Trigonal ZrSi2Nb2N5 from first principles

ZrSi2Nb2N5 was derived from ZrTi2Nb2N5 (R3m; itself made from TiN by substitution) by replacing Ti by Si.

PBE: plane-wave DFT (VASP), gave the structure
PET-OMAD-S: machine-learned potential, relaxed for itself

Computing times, on virtual CPUs of a shared server
Method | k-points | One run
PBE (VASP) | 12×12×12 | 3.3 min on 4 CPUs
r2SCAN+rVV10 (VASP) | 12×12×12 | 6.5 min on 8 CPUs
PET-OMAD-S | n/a | under 1 s on 1 CPU
One run is the wall time to compute the 10-atom cell from scratch, at fixed geometry with those k-points, plus any analysis of its bands, orbitals and charges, which differs between methods.

A machine-learned potential finds that this structure, once disturbed, distorts and gains at least 222 meV per atom. In a related crystal, the density of states at E_F still moved on a denser k-mesh. The density of states is a broadened average over interpolated bands, and can be 20% or more from the value at the Fermi level itself.

Property | PBE | PET-OMAD-S
Formation energy (eV/atom) | −0.674 | −0.928
Volume per atom (Å³) | 10.09 | 9.84
Density of states at E_F (states/eV per atom) | 0.35 | n/a

It has no band gap in PBE.

At 0 K, PET-OMAD-S finds it unstable against strain.

The crystal is trigonal (R3m). Its primitive cell in extended XYZ format, in Å:
10
Lattice="0 2.5352 1.4637 0 -2.5352 1.4637 13.5948 0.8451 -1.4637" pbc="T T T"
N 12.142 0 0
N 8.937 0.845 1.464
N 6.821 1.69 0
N 4.706 0 0
N 1.338 0.845 1.464
Si 8.067 0 0
Si 5.578 0.845 1.464
Zr 2.838 -0.845 1.464
Nb 13.574 0.845 1.464
Nb 10.771 1.69 0